Relaxed structures: ZrRu

One point defect at a time was put into ZrRu: Ru vacancy; Zr-on-Ru antisite. The perfect cell has 32 atoms. Its lattice was held, and the atoms relaxed.

A neutral Zr-on-Ru antisite in ZrRu (Pm-3m), 32-atom cell, relaxed in PBE:
{"group": "Fm-3m", "cell": {"a": 13.079}, "sites": [["Ru", "4b", 0, 0, 0.5], ["Ru", "8c", 0.25, 0.25, 0.25], ["Ru", "24d", 0, 0.25, 0.25], ["Ru", "24e", 0, 0, 0.2516], ["Zr", "4a", 0, 0, 0], ["Zr", "32f", 0.1239, 0.1239, 0.3761], ["Zr", "32f", 0.1275, 0.1275, 0.1275]]}
